Relaxed structures: CuInSe2

In CuInSe2, one In atom in 8 was replaced by Gd or Er. All runs used one cell of 32 atoms, in which the atoms and the lattice relaxed.

CuInSe2 (I-42d), relaxed in PBEsol (VASP):
{"group": "I-42d", "cell": {"a": 5.776, "c": 11.59}, "sites": [["Cu", "4a", 0, 0, 0], ["In", "4b", 0, 0, 0.5], ["Se", "8d", 0.2165, 0.25, 0.125]]}

Gd substituting for In in CuInSe2 (I-42d), 1 in 8, spin-polarized, relaxed in PBEsol (VASP):
{"group": "I-4", "cell": {"a": 8.178, "c": 23.36}, "sites": [["Cu", "4e", 0, 0, 0.25], ["Cu", "4f", 0, 0.5, 0.5031], ["Cu", "8g", 0.2473, 0.2513, 0.3756], ["Gd", "2d", 0, 0.5, 0.75], ["In", "2a", 0, 0, 0], ["In", "2b", 0, 0, 0.5], ["In", "2c", 0, 0.5, 0.25], ["In", "8g", 0.244, 0.2538, 0.1232], ["Se", "8g", 0.0137, 0.2242, 0.8165], ["Se", "8g", 0.0152, 0.7358, 0.5635], ["Se", "8g", 0.0166, 0.2336, 0.3124], ["Se", "8g", 0.0197, 0.7297, 0.0602]]}

Gd substituting for In in CuInSe2 (I-42d), 1 in 8, spin-polarized, relaxed in r2SCAN (VASP):
{"group": "I-4", "cell": {"a": 8.231, "c": 23.507}, "sites": [["Cu", "4e", 0, 0, 0.2499], ["Cu", "4f", 0, 0.5, 0.5029], ["Cu", "8g", 0.2474, 0.2506, 0.3759], ["Gd", "2d", 0, 0.5, 0.75], ["In", "2a", 0, 0, 0], ["In", "2b", 0, 0, 0.5], ["In", "2c", 0, 0.5, 0.25], ["In", "8g", 0.2437, 0.2541, 0.1231], ["Se", "8g", 0.0115, 0.2257, 0.8168], ["Se", "8g", 0.0127, 0.7379, 0.5633], ["Se", "8g", 0.0147, 0.2357, 0.3124], ["Se", "8g", 0.0178, 0.7318, 0.0602]]}
